Relaxed structures: InAl3P4

Hydrostatic pressure was applied to InAl3P4. The atoms and the lattice relaxed at each pressure.

InAl3P4 (Pm), at 0.5 GPa, relaxed in PBEsol (VASP):
{"group": "Pm", "cell": {"a": 6.444, "b": 3.92, "c": 6.792, "beta": 90.07}, "sites": [["Al", "1a", 0.4996, 0, 0.171], ["Al", "1b", 0.0003, 0.5, 0.3323], ["Al", "1b", 0.4989, 0.5, 0.6621], ["In", "1a", 0.0026, 0, 0.8352], ["P", "1a", 0.3952, 0, 0.8346], ["P", "1a", 0.8687, 0, 0.1829], ["P", "1b", 0.3704, 0.5, 0.3316], ["P", "1b", 0.8643, 0.5, 0.6503]]}

InAl3P4 (Pm), at 1 GPa, relaxed in PBEsol (VASP):
{"group": "Pm", "cell": {"a": 6.431, "b": 3.913, "c": 6.778, "beta": 90.07}, "sites": [["Al", "1a", 0.4996, 0, 0.1711], ["Al", "1b", 0.0004, 0.5, 0.3322], ["Al", "1b", 0.4988, 0.5, 0.6621], ["In", "1a", 0.0027, 0, 0.8353], ["P", "1a", 0.3952, 0, 0.8346], ["P", "1a", 0.8686, 0, 0.1829], ["P", "1b", 0.3704, 0.5, 0.3315], ["P", "1b", 0.8642, 0.5, 0.6503]]}

InAl3P4 (Pm), at 1.5 GPa, relaxed in PBEsol (VASP):
{"group": "Pm", "cell": {"a": 6.42, "b": 3.905, "c": 6.765, "beta": 90.08}, "sites": [["Al", "1a", 0.4996, 0, 0.1711], ["Al", "1b", 0.0005, 0.5, 0.3322], ["Al", "1b", 0.4987, 0.5, 0.662], ["In", "1a", 0.0028, 0, 0.8354], ["P", "1a", 0.3953, 0, 0.8346], ["P", "1a", 0.8686, 0, 0.183], ["P", "1b", 0.3704, 0.5, 0.3315], ["P", "1b", 0.8642, 0.5, 0.6502]]}
